Crystal record: In2Ga5As5Sb2 (R3m)

The starting structure is that of GaAs (F-43m), with 2/7 of the As replaced by Sb and 2/7 of the Ga replaced by In in one ordered arrangement.

Method
We optimised the atoms and lattice with plane-wave r2SCAN in VASP, keeping the symmetry. For comparison we relaxed it with PBEsol (VASP), the machine-learned potential SevenNet-0 and optPBE-vdW (VASP).

Computing times, on virtual CPUs of a shared Intel Xeon server
Method | k-points | One run
r2SCAN (VASP) | 7×7×7 | 2.5 min on 16 CPUs
PBEsol (VASP) | 7×7×7 | 3.6 min on 8 CPUs
optPBE-vdW (VASP) | 7×7×7 | 2.8 min on 16 CPUs
SevenNet-0 | n/a | under 1 s on 1 CPU
One run is the wall time to compute the 14-atom cell from scratch, at fixed geometry with those k-points, plus any analysis of its bands, orbitals and charges, which differs between methods.

optPBE-vdW is a nonlocal van der Waals functional whose exchange was fitted to molecular dimers.

Structure
data_In2Ga5As5Sb2
_symmetry_space_group_name_H-M 'R3m'
_symmetry_Int_Tables_number 160
_cell_length_a 4.196
_cell_length_b 4.196
_cell_length_c 71.997
_cell_angle_alpha 90
_cell_angle_beta 90
_cell_angle_gamma 120
loop_
_atom_site_label
_atom_site_fract_x
_atom_site_fract_y
_atom_site_fract_z
Ga1 0 0 0.0039
Ga2 0 0 0.7151
Ga3 0 0 0.1428
Ga4 0 0 0.8541
Ga5 0 0 0.2873
As1 0 0 0.038
As2 0 0 0.7491
As3 0 0 0.4657
As4 0 0 0.177
As5 0 0 0.8882
In1 0 0 0.429
In2 0 0 0.5681
Sb1 0 0 0.6074
Sb2 0 0 0.324

Properties
Property | Method and value
Formation energy (eV/atom) | r2SCAN gives −0.342, PBEsol gives −0.197, SevenNet-0 gives −0.238, optPBE-vdW gives −0.228
Volume per atom (Å³) | r2SCAN gives 26.13, PBEsol gives 25.94, SevenNet-0 gives 27.22, optPBE-vdW gives 27.59
Bulk modulus (GPa) | SevenNet-0 gives 47

It has no band gap in r2SCAN. The tight-binding model GFN1-xTB has no result, as it failed a test of convergence.

Stability
At 0 K, SevenNet-0 finds no imaginary vibration in a supercell of 56 atoms.